Relaxed structures from a DFT study of interstitial As in Ga2O3 (C2/m)

They can include metastable forms and reference structures, such as a clean host or a free molecule. Learned potentials proposed many of the starting structures, and made any amorphous part.

A periodic cell (AsGa32O48, charge -3), relaxed in r2SCAN:
81
Lattice="7.5168 1.5199 -5.6385 -6.1282 7.5993 -0.0024 4.7396 7.5993 5.6432" pbc="T T T"
O 3.417 6.096 -5.3
Ga 5.278 3.038 -4.641
Ga 5.302 6.045 -4.583
O 7.154 3.047 -4.268
O 1.106 7.675 -4.337
Ga 8.288 4.496 -3.987
Ga 2.07 6.145 -4.017
Ga 2.168 9.206 -3.99
O 4.902 1.537 -3.508
O 4.88 4.529 -3.444
O 5.018 7.542 -3.439
As 4.33 10.605 -3.351
O 2.577 3.084 -2.276
O 8.632 7.611 -2.252
O 2.523 6.098 -2.237
O 2.343 9.077 -2.128
O 2.365 12.207 -2.141
Ga -0.714 9.117 -1.755
Ga 5.407 4.556 -1.698
Ga -0.774 6.069 -1.727
O 0.25 7.57 -1.608
Ga 5.34 7.609 -1.63
O 0.222 4.563 -1.439
O 6.348 6.084 -1.378
Ga 5.611 10.485 -1.443
O 0.235 10.635 -1.357
O 6.45 12.185 -1.291
Ga 2.163 1.519 -1.176
Ga 8.255 9.203 -1.175
Ga 2.135 4.574 -1.116
Ga 8.264 6.129 -1.034
Ga 2.075 7.588 -0.99
Ga 2.146 10.637 -0.989
O 6.235 8.829 -0.606
O -2.086 9.132 -0.532
O 4.065 4.578 -0.398
O -2.091 6.061 -0.418
O 3.949 7.584 -0.362
O 10.157 9.109 -0.391
O 4.071 13.667 -0.41
O -2.039 3.098 -0.294
O 4.052 10.646 -0.24
O -4.217 7.535 0.132
O 1.923 3.12 0.16
O 1.979 6.047 0.316
O 8.193 7.551 0.35
O 8.114 10.646 0.304
O 1.94 9.144 0.42
O 1.983 12.187 0.358
Ga -2.123 7.54 0.912
O -0.208 7.531 0.884
Ga -2.209 10.713 0.923
Ga 3.863 6.128 1.003
Ga 3.894 12.19 1.013
Ga 3.923 15.221 1
Ga 3.805 9.189 1.107
O 5.775 6.135 1.314
O -0.297 4.497 1.372
O -0.319 10.676 1.368
O 5.81 12.22 1.362
Ga 6.724 7.717 1.483
Ga 0.615 6.07 1.613
Ga 6.786 10.69 1.628
Ga 0.645 12.211 1.631
O 5.674 9.225 1.71
Ga 0.598 9.093 1.817
O 3.516 4.635 2.149
O 3.545 13.704 2.141
O 3.493 7.611 2.184
O 3.512 10.757 2.219
O -0.472 8.323 3.134
O 1.121 15.212 3.28
O 1.647 9.344 3.43
O 1.137 12.226 3.397
Ga 3.975 7.597 3.95
Ga -2.13 12.094 3.909
Ga 3.954 10.622 3.97
O -1.175 13.652 4.165
O 4.952 9.117 4.3
Ga 0.848 10.684 4.547
Ga 0.733 13.727 4.5

A periodic cell (AsGa32O48, charge -1), relaxed in r2SCAN:
81
Lattice="7.5168 1.5199 -5.6385 -6.1282 7.5993 -0.0024 4.7396 7.5993 5.6432" pbc="T T T"
O 3.502 6.057 -5.24
Ga 5.392 3.021 -4.612
Ga 5.385 6.045 -4.587
O 7.273 3.007 -4.327
O 1.127 7.567 -4.264
Ga 2.128 6.055 -3.989
Ga 2.126 9.101 -3.979
O 5.036 1.495 -3.483
O 5.085 4.53 -3.431
O 5.002 7.508 -3.428
O 4.701 10.102 -3.189
O 2.727 3.017 -2.321
O 2.596 6.084 -2.224
O 8.601 7.601 -2.165
O 2.318 9.138 -2.155
O 7.885 4.521 -2.069
Ga 5.766 4.638 -1.751
Ga -0.748 6.049 -1.692
Ga 5.418 7.744 -1.674
Ga -0.711 9.017 -1.732
O 0.305 4.591 -1.553
Ga 5.45 10.732 -1.587
Ga 5.486 13.635 -1.587
O 0.268 7.535 -1.351
O 6.467 9.211 -1.299
O 6.348 6.267 -1.155
O 6.596 12.174 -1.245
Ga 2.169 1.524 -1.114
Ga 2.225 4.528 -1.143
Ga 8.26 6.116 -0.976
Ga 2.175 7.572 -1.047
Ga 8.356 9.124 -1.005
O 0.021 10.551 -1.031
Ga 2.085 10.615 -0.934
O 4.186 4.672 -0.432
O 4.064 7.688 -0.388
O -2.033 9.011 -0.379
O 10.261 9.054 -0.374
O 4.064 13.654 -0.351
O -2.002 6.075 -0.322
O 4.041 10.676 -0.334
O 1.681 3.035 -0.091
O 2.039 6.088 0.301
O -4.085 7.564 0.335
O 8.182 7.625 0.396
O 2.026 9.128 0.372
O 8.264 10.632 0.376
O 2.03 12.186 0.427
Ga -1.639 10.662 0.498
Ga 3.949 6.15 0.97
Ga 3.934 9.169 1.041
Ga 3.967 15.175 1.006
Ga -2.179 7.52 1.053
Ga 3.927 12.159 1.073
O -0.235 4.58 1.341
O 5.849 9.136 1.35
O -0.257 7.626 1.426
O 5.848 12.149 1.354
O 5.836 6.087 1.49
Ga 0.758 3.03 1.599
Ga 6.877 10.642 1.61
O -0.113 10.661 1.595
Ga 0.763 6.083 1.667
Ga 6.835 7.622 1.681
Ga 0.817 9.085 1.763
Ga 0.805 12.236 1.795
O 3.529 7.661 2.135
O 3.561 10.652 2.226
O 3.538 13.7 2.182
As -3.112 10.648 2.302
O 3.391 5.057 2.406
O 1.243 15.194 3.435
O 1.312 9.1 3.503
O 1.321 12.204 3.528
Ga 4.012 7.497 3.892
Ga 4.151 10.598 3.985
O 5.028 8.999 4.099
O -1.042 13.654 4.318
Ga 0.946 10.643 4.632
Ga 0.837 13.698 4.65
O 2.809 10.626 5.296

A periodic cell (AsGa32O48, charge +1), relaxed in r2SCAN:
81
Lattice="7.5168 1.5199 -5.6385 -6.1282 7.5993 -0.0024 4.7396 7.5993 5.6432" pbc="T T T"
O 3.41 6.101 -5.299
Ga 5.243 3.05 -4.634
Ga 5.273 6.088 -4.602
O 7.129 3.034 -4.329
O 1.071 7.601 -4.294
Ga 2.036 9.134 -4.083
Ga 2.083 6.09 -3.993
O 4.909 1.512 -3.519
O 4.894 4.573 -3.467
O 4.955 7.666 -3.483
As 3.824 10.616 -2.875
O 2.586 3.051 -2.223
O 2.574 6.096 -2.225
O 8.713 7.578 -2.221
O 2.479 9.124 -2.189
O 2.523 12.139 -2.208
Ga -0.675 9.103 -1.794
Ga 5.437 4.589 -1.734
Ga -0.666 6.076 -1.702
Ga 5.4 7.608 -1.694
O 0.274 10.647 -1.462
O 0.309 4.564 -1.37
O 6.432 6.097 -1.427
O 0.324 7.601 -1.442
O 6.436 9.095 -1.342
O 6.414 12.162 -1.333
Ga 5.456 10.621 -1.222
Ga 2.215 1.51 -1.112
Ga 2.212 4.567 -1.089
Ga 8.344 9.108 -1.074
Ga 8.324 6.112 -1.018
Ga 2.207 7.564 -1.005
Ga 2.022 10.628 -0.766
O -2.015 9.101 -0.533
O 4.119 4.6 -0.425
O -2.026 6.036 -0.429
O 4.079 7.629 -0.363
O 10.198 9.122 -0.392
O 4.076 13.66 -0.371
O 3.988 10.641 -0.062
O 2.063 3.057 0.298
O 2.066 6.046 0.339
O -4.079 7.57 0.283
O 8.149 7.601 0.33
O 8.12 10.643 0.336
O 1.968 9.085 0.4
O 1.994 12.216 0.365
Ga -2.085 7.521 0.812
Ga -2.081 10.713 0.809
Ga 3.927 6.092 1.036
Ga 3.91 15.194 0.994
Ga 3.851 9.138 1.187
O -0.204 10.697 1.219
Ga 3.891 12.159 1.156
O 5.813 6.12 1.34
O -0.226 7.508 1.254
O -0.319 4.538 1.362
O 5.795 9.159 1.387
O 5.811 12.171 1.402
Ga 0.652 3.005 1.556
Ga 6.805 7.644 1.622
Ga 0.745 6.015 1.651
Ga 0.565 9.097 1.695
Ga 6.826 10.66 1.678
Ga 0.676 12.223 1.69
O -2.055 9.128 1.903
O 3.608 4.503 2.147
O 3.53 7.579 2.217
O 3.532 13.705 2.195
O 3.458 10.66 2.338
O 1.115 9.118 3.427
O 1.135 12.162 3.441
O 1.152 15.184 3.384
Ga -2.119 12.144 3.945
Ga 4.039 7.595 3.98
Ga 4.04 10.642 4.053
O -1.123 13.66 4.237
O 5.041 9.113 4.266
Ga 0.807 10.642 4.589
Ga 0.78 13.683 4.56
O 2.666 10.648 5.297

A periodic cell (AsGa32O48, charge +3), relaxed in r2SCAN:
81
Lattice="7.5168 1.5199 -5.6385 -6.1282 7.5993 -0.0024 4.7396 7.5993 5.6432" pbc="T T T"
O 3.41 6.126 -5.284
Ga 1.365 9.182 -5.238
Ga 5.385 6.064 -4.636
Ga 5.189 3.138 -4.458
O 0.906 7.627 -4.277
O 7.09 3.051 -4.203
Ga 1.976 6.093 -3.986
Ga 8.207 4.489 -3.949
As 3.249 8.168 -3.474
O 4.828 1.551 -3.408
O 4.886 4.69 -3.371
O 5.051 7.818 -3.335
O 2.525 3.045 -2.205
O 2.438 6.06 -2.164
O 2.759 9.145 -2.154
O 2.618 12.156 -2.2
O 8.797 7.641 -2.112
Ga -0.647 9.146 -1.704
Ga 5.445 10.702 -1.66
Ga 5.457 4.584 -1.624
Ga -0.683 6.046 -1.618
Ga 5.409 13.729 -1.598
Ga 5.575 7.638 -1.482
O 0.337 10.659 -1.405
O 6.437 12.217 -1.36
O 0.254 4.5 -1.309
O 6.488 6.087 -1.346
O 0.28 7.602 -1.349
O 6.469 9.198 -1.317
Ga 2.261 1.578 -1.06
Ga 2.173 4.533 -1.029
Ga 8.392 6.072 -1.029
Ga 8.337 9.162 -0.968
Ga 2.218 10.705 -1.006
Ga 2.128 7.534 -0.881
O 4.103 7.562 -0.384
O -1.997 9.127 -0.371
O 4.107 4.533 -0.336
O -2.016 6.147 -0.254
O 10.304 9.16 -0.318
O 4.119 10.656 -0.341
O 4.074 13.668 -0.295
O 2.045 9.146 0.295
O 2.034 2.986 0.37
O 2.04 6.008 0.37
O 8.133 7.632 0.396
O 8.148 10.668 0.389
O 2.037 12.158 0.379
O -4.204 7.595 0.523
Ga 3.955 6.032 0.989
Ga -1.856 7.74 0.953
Ga 3.949 9.153 0.961
Ga -2.186 10.671 1.095
Ga 3.892 12.142 1.105
Ga 3.775 15.148 1.16
O 5.826 6.096 1.434
O -0.091 7.6 1.438
O 5.808 9.098 1.439
O -0.262 10.622 1.396
O 5.786 12.151 1.393
O -0.278 4.565 1.475
Ga 6.827 7.603 1.738
Ga 0.832 9.171 1.725
Ga 6.782 10.64 1.666
Ga 0.694 12.166 1.673
Ga 0.812 6.026 1.763
O 3.42 7.602 2.011
O 3.587 4.591 2.249
O -2.475 9.095 2.182
O 3.558 10.581 2.236
O 3.478 13.634 2.291
O 1.179 12.177 3.448
O 1.282 9.135 3.501
O 1.165 15.207 3.53
Ga 3.776 7.597 3.719
Ga 4.011 10.579 4.018
O 4.958 8.967 4.391
O -1.177 13.834 4.364
Ga 0.815 10.665 4.618
Ga 0.841 13.649 4.573
O 2.685 10.677 5.333

A periodic cell (AsGa32O48, charge +5), relaxed in r2SCAN:
81
Lattice="7.5168 1.5199 -5.6385 -6.1282 7.5993 -0.0024 4.7396 7.5993 5.6432" pbc="T T T"
O 3.425 6.084 -5.271
Ga 5.366 3.066 -4.672
Ga 5.308 6.056 -4.554
O 7.27 3.063 -4.355
O 1.107 7.572 -4.288
Ga 8.145 4.634 -3.969
Ga 2.054 6.039 -4.004
Ga 2.013 9.113 -3.914
O 5.088 1.513 -3.562
O 5.028 4.499 -3.4
O 4.956 7.574 -3.405
Ga 4.065 1.505 -2.16
O 2.577 6.025 -2.236
O 8.601 7.663 -2.243
O 2.622 9.112 -2.184
O 2.552 12.187 -2.23
O 2.691 2.868 -2.149
Ga 5.496 7.527 -1.665
Ga 5.501 10.651 -1.725
Ga 5.453 4.442 -1.617
Ga -0.674 6.182 -1.62
O 0.324 4.604 -1.429
O 6.407 12.191 -1.355
O 6.421 5.988 -1.322
O 0.294 7.789 -1.255
O 6.364 9.099 -1.268
O 0.298 10.436 -1.255
Ga 2.28 7.541 -1.152
Ga 8.327 6.106 -1.084
Ga 2.29 10.688 -1.131
Ga 2.215 4.578 -1.012
Ga 8.275 9.099 -0.972
Ga 1.804 1.519 -0.811
O 10.199 9.107 -0.4
O 4.125 10.617 -0.362
O 4.086 13.672 -0.368
O 4.077 4.523 -0.332
O -2.049 6.128 -0.345
O 4.118 7.601 -0.348
O -1.804 9.126 -0.323
As -0.007 9.123 0.008
O 2.004 3.045 0.349
O 2.039 6.133 0.333
O 1.785 9.118 0.331
O 2.039 12.104 0.348
O -4.13 7.627 0.362
O 8.183 7.559 0.352
O 8.182 10.655 0.394
Ga 4.34 9.125 0.802
Ga 3.909 6.073 1.012
Ga 3.88 12.198 1.035
Ga 3.968 15.158 0.977
Ga -2.304 7.554 1.136
Ga -2.3 10.704 1.153
O -0.301 4.649 1.324
O -0.322 7.805 1.257
O -0.322 10.461 1.255
O 5.801 6.04 1.433
O 5.775 12.093 1.445
O 5.993 9.068 1.507
Ga 0.658 6.201 1.612
Ga 0.662 12.056 1.624
Ga 6.903 7.474 1.673
Ga 6.882 10.663 1.685
O 3.538 4.625 2.236
O 3.449 7.771 2.151
O -2.638 9.132 2.189
Ga 2.087 9.129 2.168
O 3.44 10.49 2.169
O 3.578 13.706 2.245
O 1.161 12.131 3.398
O 1.024 9.127 3.543
O 1.311 15.344 3.477
Ga 3.995 7.573 3.962
Ga 3.975 10.76 3.977
Ga -2.065 12.2 3.999
O 4.88 9.167 4.151
O -1.036 13.738 4.199
Ga 0.854 13.637 4.609
Ga 0.77 10.678 4.659
O 2.684 10.677 5.287

A periodic cell (AsGa32O48, charge -2, atomic moments summing to 0.7 μB), relaxed in r2SCAN:
81
Lattice="7.5168 1.5199 -5.6385 -6.1282 7.5993 -0.0024 4.7396 7.5993 5.6432" pbc="T T T"
O 3.416 6.104 -5.298
Ga 5.265 3.019 -4.651
Ga 5.274 6.043 -4.593
O 1.076 7.627 -4.353
O 7.165 3.029 -4.272
Ga 8.201 4.535 -4.015
Ga 2.063 6.111 -4.017
Ga 2.104 9.139 -4.015
O 4.894 1.529 -3.504
O 4.888 4.52 -3.459
O 5.019 7.549 -3.447
As 4.478 10.613 -3.263
O 8.582 7.634 -2.268
O 2.585 3.082 -2.233
O 2.542 6.099 -2.243
O 2.401 9.104 -2.182
O 2.431 12.18 -2.201
Ga 5.399 4.558 -1.708
Ga -0.744 6.081 -1.721
Ga -0.726 9.116 -1.748
O 0.28 7.589 -1.627
Ga 5.381 7.625 -1.644
O 0.252 4.575 -1.417
O 6.369 6.076 -1.408
O 0.239 10.637 -1.389
Ga 5.632 10.525 -1.283
Ga 8.219 9.205 -1.2
O 6.458 12.215 -1.249
Ga 2.166 1.516 -1.148
Ga 2.159 4.585 -1.093
Ga 8.277 6.117 -1.054
Ga 2.112 7.602 -1.02
Ga 2.14 10.635 -1.006
O 6.307 8.833 -0.61
O -2.083 9.117 -0.5
O 4.067 4.588 -0.397
O -2.094 6.044 -0.442
O 3.984 7.608 -0.372
O 10.145 9.109 -0.393
O 4.063 13.655 -0.421
O 4.046 10.64 -0.204
O 1.939 3.099 0.23
O -4.191 7.536 0.191
O 2.002 6.059 0.308
O 8.102 10.651 0.312
O 1.988 12.18 0.321
O 8.192 7.518 0.359
O 1.939 9.142 0.386
Ga -2.141 7.501 0.881
O -0.213 7.517 0.855
Ga -2.198 10.755 0.944
Ga 3.88 6.152 1.011
Ga 3.877 12.18 1.041
Ga 3.895 15.207 0.994
Ga 3.792 9.185 1.128
O -0.328 4.525 1.341
O 5.786 6.144 1.309
O -0.307 10.705 1.33
O 5.796 12.189 1.388
Ga 6.745 7.714 1.509
Ga 0.627 6.076 1.584
Ga 0.664 12.225 1.617
O 5.677 9.22 1.707
Ga 6.804 10.678 1.666
Ga 0.54 9.093 1.756
O 3.526 4.666 2.158
O 3.484 7.62 2.194
O 3.538 13.691 2.154
O 3.465 10.739 2.254
O -0.658 8.395 3.035
O 1.124 15.215 3.315
O 1.521 9.255 3.417
O 1.128 12.214 3.39
Ga -2.123 12.116 3.917
Ga 3.974 7.609 3.96
Ga 3.993 10.641 3.986
O -1.166 13.672 4.179
O 4.965 9.122 4.318
Ga 0.851 10.683 4.538
Ga 0.733 13.72 4.502
O 2.69 10.677 5.324

A periodic cell (AsGa32O48, atomic moments summing to 0.7 μB), relaxed in r2SCAN:
81
Lattice="7.5168 1.5199 -5.6385 -6.1282 7.5993 -0.0024 4.7396 7.5993 5.6432" pbc="T T T"
O 3.424 6.08 -5.295
Ga 5.297 3.046 -4.629
Ga 5.32 6.061 -4.611
O 7.188 3.033 -4.335
O 1.103 7.615 -4.306
Ga 8.272 4.491 -3.973
Ga 2.087 6.091 -3.998
Ga 2.102 9.139 -4.021
O 4.936 1.508 -3.533
O 4.918 4.565 -3.471
O 4.992 7.632 -3.514
As 3.991 10.504 -2.938
O 2.584 3.052 -2.233
O 2.558 6.109 -2.224
O 8.715 7.583 -2.213
O 2.293 9.132 -2.116
O 2.319 12.176 -2.103
Ga -0.671 9.101 -1.804
Ga 5.447 4.626 -1.734
Ga -0.674 6.052 -1.714
Ga 5.356 7.669 -1.708
O 0.318 4.554 -1.381
O 6.368 6.164 -1.383
O 0.275 7.577 -1.418
O 0.195 10.659 -1.4
O 6.458 9.103 -1.32
O 6.421 12.163 -1.332
Ga 5.458 10.623 -1.185
Ga 2.224 1.497 -1.122
Ga 2.214 4.572 -1.091
Ga 8.357 9.113 -1.075
Ga 8.279 6.122 -1.009
Ga 2.155 7.591 -0.988
Ga 2.009 10.657 -0.837
O -2.03 9.076 -0.569
O 4.108 4.627 -0.433
O -2.023 6 -0.44
O 4.045 7.666 -0.366
O 10.213 9.126 -0.399
O 4.071 13.667 -0.374
O 3.975 10.654 -0.069
O 2.079 3.049 0.285
O 2.06 6.053 0.334
O -4.072 7.54 0.251
O 8.159 7.612 0.338
O 8.142 10.644 0.345
O 1.938 9.12 0.428
O 1.992 12.23 0.408
Ga -2.064 7.495 0.78
Ga -2.088 10.735 0.796
Ga 3.919 6.11 1.02
Ga 3.94 15.193 0.981
Ga 3.867 12.162 1.145
O -0.207 7.479 1.248
Ga 3.808 9.153 1.178
O -0.22 10.737 1.239
O -0.268 4.491 1.354
O 5.799 6.131 1.353
O 5.782 9.171 1.377
O 5.808 12.172 1.39
Ga 6.797 7.655 1.609
Ga 0.751 5.989 1.658
Ga 0.513 9.11 1.696
Ga 6.829 10.663 1.67
Ga 0.677 12.24 1.703
O -1.934 9.128 1.823
O 3.579 4.524 2.132
O 3.526 7.586 2.215
O 3.549 13.712 2.185
O 3.475 10.666 2.349
O 1.108 9.124 3.423
O 1.149 15.168 3.365
O 1.145 12.158 3.45
Ga -2.148 12.118 3.926
Ga 4.051 7.575 3.972
Ga 4.069 10.623 4.059
O 5.056 9.092 4.25
O -1.131 13.631 4.219
Ga 0.812 10.638 4.597
Ga 0.768 13.669 4.563
O 2.686 10.63 5.292

A periodic cell (AsGa32O48, charge +2, atomic moments summing to 0.7 μB), relaxed in r2SCAN:
81
Lattice="7.5168 1.5199 -5.6385 -6.1282 7.5993 -0.0024 4.7396 7.5993 5.6432" pbc="T T T"
O 3.422 6.119 -5.301
Ga 5.223 3.04 -4.623
Ga 5.267 6.109 -4.612
O 7.106 3.033 -4.34
O 1.033 7.533 -4.306
Ga 1.935 9.081 -4.155
Ga 2.096 6.057 -3.997
O 4.898 1.5 -3.482
O 4.892 4.584 -3.48
O 4.946 7.672 -3.455
As 3.608 10.596 -2.926
O 2.493 12.099 -2.273
O 2.613 3.039 -2.191
O 2.566 6.088 -2.226
O 8.738 7.564 -2.215
O 2.395 9.126 -2.239
Ga 5.389 4.583 -1.732
Ga -0.691 6.055 -1.705
Ga 5.423 7.584 -1.679
Ga -0.751 9.082 -1.73
O 0.298 4.541 -1.389
O 6.437 6.064 -1.429
O 0.282 7.592 -1.415
O 0.207 10.633 -1.445
Ga 5.639 10.645 -1.354
O 6.478 9.058 -1.349
O 6.473 12.233 -1.337
Ga 2.196 1.522 -1.058
Ga 2.202 4.568 -1.077
Ga 8.377 9.094 -1.06
Ga 8.323 6.102 -1.027
Ga 2.175 7.552 -1.027
Ga 1.949 10.621 -0.782
O 4.101 4.597 -0.392
O -2.027 6.077 -0.395
O 4.073 7.629 -0.386
O -2.028 9.113 -0.357
O 10.212 9.105 -0.373
O 4.073 13.63 -0.39
O 4.076 10.635 -0.286
O 2.051 3.05 0.342
O 2.052 6.056 0.333
O -4.094 7.594 0.332
O 8.155 7.579 0.34
O 8.122 10.639 0.336
O 2.014 12.182 0.334
O 2.002 9.094 0.363
Ga -2.08 7.535 0.91
Ga -2.075 10.727 0.903
Ga 3.93 6.093 1.035
Ga 3.88 15.168 1.022
Ga 3.915 9.11 1.072
Ga 3.93 12.152 1.064
O -0.227 7.565 1.319
O -0.194 10.691 1.262
O -0.344 4.604 1.358
O 5.829 6.116 1.353
O 5.824 9.139 1.372
O 5.833 12.139 1.378
Ga 0.56 3.052 1.473
Ga 0.751 6.059 1.662
Ga 6.83 7.63 1.662
Ga 0.657 9.12 1.701
Ga 6.844 10.636 1.703
Ga 0.71 12.226 1.692
O 3.607 4.53 2.171
O 3.528 7.595 2.187
O -2.096 9.174 2.199
O 3.502 10.635 2.202
O 3.523 13.656 2.182
O 1.148 9.125 3.448
O 1.199 12.186 3.437
O 1.192 15.218 3.426
Ga 4.025 7.615 3.953
Ga 4.013 10.636 3.956
Ga -2.095 12.192 3.957
O 5.031 9.129 4.25
O -1.099 13.704 4.246
Ga 0.855 10.671 4.594
Ga 0.807 13.698 4.569
O 2.694 10.655 5.276

A periodic cell (AsGa32O48, charge +4, atomic moments summing to 0.9 μB), relaxed in r2SCAN:
81
Lattice="7.5168 1.5199 -5.6385 -6.1282 7.5993 -0.0024 4.7396 7.5993 5.6432" pbc="T T T"
O 3.402 6.16 -5.254
Ga 1.382 9.234 -5.288
Ga 5.385 6.057 -4.63
Ga 5.2 3.139 -4.449
O 7.105 3.06 -4.2
O 1.061 7.675 -4.219
Ga 1.941 6.006 -4.049
Ga 8.218 4.503 -3.946
As 3.178 8.13 -3.466
O 4.858 1.541 -3.404
O 4.89 4.685 -3.374
O 4.941 7.778 -3.323
O 2.549 3.093 -2.238
O 2.488 6.157 -2.249
O 2.681 9.085 -2.168
O 2.626 12.168 -2.189
O 8.831 7.645 -2.116
Ga -0.648 9.153 -1.684
Ga 5.441 10.707 -1.657
Ga 5.461 4.598 -1.628
Ga -0.684 6.056 -1.601
Ga 5.418 13.733 -1.614
Ga 5.554 7.633 -1.473
O 0.334 10.67 -1.397
O 0.286 4.519 -1.337
O 6.496 6.1 -1.345
O 0.27 7.609 -1.323
O 6.458 9.191 -1.326
O 6.446 12.218 -1.349
Ga 2.281 1.629 -1.121
Ga 2.193 4.559 -1.034
Ga 8.403 6.088 -1.011
Ga 8.325 9.148 -0.966
Ga 2.203 10.723 -0.999
Ga 2.11 7.558 -0.86
O 4.096 4.546 -0.35
O 4.088 7.571 -0.376
O -2.018 9.127 -0.369
O 4.094 10.641 -0.357
O 10.329 9.136 -0.29
O 4.113 13.7 -0.268
O -2.022 6.137 -0.245
O 2.033 2.977 0.349
O 2.034 6.011 0.338
O 2.033 9.159 0.298
O 8.147 7.634 0.407
O 8.162 10.664 0.377
O 2.039 12.178 0.389
O -4.207 7.523 0.621
Ga 3.959 6.035 0.984
Ga -1.89 7.734 0.958
Ga 3.942 9.153 0.969
Ga -2.196 10.658 1.094
Ga 3.869 12.137 1.111
Ga 3.821 15.168 1.161
O 5.824 6.088 1.447
O 5.806 9.075 1.444
O -0.274 10.612 1.405
O 5.759 12.093 1.372
O -0.277 4.571 1.472
O -0.124 7.587 1.458
Ga 6.788 10.606 1.638
Ga 6.836 7.587 1.746
Ga 0.817 9.155 1.727
Ga 0.682 12.153 1.674
Ga 0.814 6.028 1.759
O 3.397 7.595 2.004
O 3.579 4.59 2.239
O -2.497 9.086 2.19
O 3.552 10.578 2.241
O 3.536 13.66 2.287
O 1.304 9.107 3.497
O 1.185 12.171 3.45
O 1.164 15.212 3.552
Ga 3.743 7.583 3.71
Ga 4.027 10.593 4.016
O 4.97 8.965 4.386
O -1.173 13.846 4.375
Ga 0.832 10.644 4.589
Ga 0.844 13.638 4.571
O 2.688 10.682 5.326

A periodic cell (AsGa32O48, charge +1), relaxed in r2SCAN:
81
Lattice="7.5168 1.5199 -5.6385 -6.1282 7.5993 -0.0024 4.7396 7.5993 5.6432" pbc="T T T"
O 3.396 6.108 -5.26
Ga 5.292 3.081 -4.597
Ga 5.288 6.087 -4.594
O 7.195 3.071 -4.253
O 1.088 7.614 -4.182
Ga 2.068 9.155 -3.971
Ga 8.211 4.573 -3.943
Ga 2.2 6.176 -3.859
O 4.896 1.584 -3.466
O 4.879 4.58 -3.442
O 4.897 7.6 -3.446
O 8.682 7.623 -2.219
O 2.57 9.139 -2.205
O 2.592 12.164 -2.182
O 2.602 3.03 -2.117
O 2.617 6.125 -2.105
Ga 5.369 10.495 -1.789
Ga 5.397 4.559 -1.68
Ga 5.375 7.548 -1.676
Ga -0.748 9.131 -1.704
Ga -0.679 6.169 -1.565
O 0.273 4.595 -1.419
O 6.411 6.07 -1.433
O 6.384 9.052 -1.374
O 0.259 10.636 -1.43
O 0.309 7.669 -1.314
Ga 8.323 6.116 -1.087
Ga 2.138 10.628 -1.064
O 6.111 12.068 -1.104
Ga 2.19 1.499 -1.023
Ga 2.189 4.574 -1.015
Ga 2.196 7.647 -1.008
Ga 8.282 9.116 -1.047
O 4.162 13.821 -0.468
O 4.085 4.565 -0.357
O -2.095 6.048 -0.375
O -2.062 9.083 -0.379
O 10.167 9.197 -0.363
O 4.079 10.517 -0.413
O 4.075 7.61 -0.334
O 8.158 7.589 0.327
O 1.78 12.166 0.258
Ga 4.672 12.186 0.348
O 2.007 3.063 0.374
O 2.002 6.068 0.371
O -4.112 7.608 0.37
O 2.019 9.14 0.36
O 8.134 10.638 0.357
Ga 3.874 6.083 1.02
Ga -2.227 7.579 1.014
Ga -2.249 10.621 0.982
Ga 3.951 15.287 0.992
Ga 3.945 9.065 1.051
O 5.773 6.148 1.347
O -0.373 10.561 1.32
O -0.321 4.552 1.356
O -0.336 7.582 1.374
O 5.852 9.149 1.409
O 6.049 12.187 1.57
Ga 0.666 6.074 1.665
Ga 6.843 7.607 1.664
Ga 0.679 9.096 1.653
Ga 0.439 12.147 1.666
Ga 6.937 10.596 1.767
As 2.961 12.184 1.879
O -2.624 9.104 2.133
O 3.633 4.547 2.173
O 3.506 7.567 2.198
O 3.421 10.306 2.399
O 3.448 14.046 2.361
O 0.972 9.152 3.462
O 0.41 12.107 3.536
O 1.107 15.18 3.451
Ga -1.852 12.251 3.853
Ga 3.965 7.685 3.955
Ga 4.054 10.631 4.104
O 5.041 9.129 4.337
O -1.181 13.836 4.422
Ga 0.719 13.714 4.647
Ga 0.686 10.606 4.692
O 2.626 10.686 5.283

A periodic cell (AsGa32O48, charge +1), relaxed in r2SCAN:
81
Lattice="7.5168 1.5199 -5.6385 -6.1282 7.5993 -0.0024 4.7396 7.5993 5.6432" pbc="T T T"
O 3.378 6.082 -5.305
Ga 5.284 6.086 -4.607
Ga 5.272 3.038 -4.539
O 7.168 3.069 -4.283
O 1.051 7.561 -4.31
Ga 1.985 9.117 -4.062
Ga 8.132 4.599 -3.98
Ga 2.046 6.057 -4
O 4.835 7.573 -3.456
O 4.939 1.505 -3.384
O 4.909 4.586 -3.427
O 2.582 9.119 -2.35
O 2.525 3.056 -2.175
O 2.566 6.049 -2.24
O 8.663 7.65 -2.194
O 2.598 12.189 -2.245
Ga 5.524 7.566 -1.775
Ga 5.522 10.683 -1.796
Ga 5.387 4.57 -1.66
Ga -0.759 6.081 -1.686
Ga -0.691 9.118 -1.598
O 0.318 7.545 -1.472
O 0.322 10.691 -1.452
O 0.252 4.567 -1.409
O 6.461 6.05 -1.398
O 6.442 12.202 -1.391
O 6.393 9.131 -1.319
Ga 2.264 7.604 -1.186
Ga 2.271 10.643 -1.183
Ga 2.151 1.511 -1.093
Ga 2.145 4.583 -1.057
Ga 8.343 6.079 -1.068
Ga 8.31 9.097 -0.937
O 4.033 4.576 -0.359
O -2.088 6.086 -0.372
O 4.224 7.477 -0.432
O -2.168 9.127 -0.386
O 4.222 10.757 -0.442
O 4.06 13.668 -0.36
O 10.227 9.078 -0.285
O 2.444 9.117 0.065
O 1.919 3.087 0.329
O 1.993 6.17 0.341
O -4.199 7.578 0.282
O 8.149 7.57 0.356
O 8.147 10.643 0.44
O 2.005 12.08 0.351
Ga 4.272 9.122 0.595
As 0.208 9.126 0.84
Ga 3.879 6.085 1.011
Ga -2.405 7.574 1.017
Ga -2.414 10.697 1.035
Ga 3.883 12.157 1.008
Ga 3.895 15.189 1.084
O -0.333 4.626 1.388
O 5.782 6.057 1.391
O 5.897 9.095 1.426
O 5.768 12.13 1.41
O -0.543 7.575 1.545
O -0.55 10.691 1.504
Ga 0.673 6.139 1.671
Ga 6.849 7.53 1.671
Ga 6.833 10.66 1.714
Ga 0.653 12.119 1.658
Ga 2.128 9.126 2.12
O 3.425 4.631 2.207
O 3.46 7.718 2.202
O -2.693 9.134 2.161
O 3.481 10.505 2.198
O 3.492 13.64 2.187
O 1.192 12.122 3.411
O 1.161 15.172 3.424
O 1.284 9.114 3.725
Ga 4.009 7.578 4.017
Ga 4.022 10.644 4.018
Ga -2.141 12.155 3.955
O 4.995 9.108 4.247
O -1.119 13.665 4.19
Ga 0.785 13.651 4.548
Ga 0.799 10.673 4.673
O 2.71 10.681 5.336
